Relaxed structures: Se

The crystal structure of Se was changed from P3221 to P3121, C2/m or R-3m. The composition was held, and the atoms and the lattice relaxed within each structure's symmetry.

Se (Pm-3m), relaxed in PBE+D3 (GPAW):
{"group": "Pm-3m", "cell": {"a": 2.807}, "sites": [["Se", "1b", 0.5, 0.5, 0.5]]}
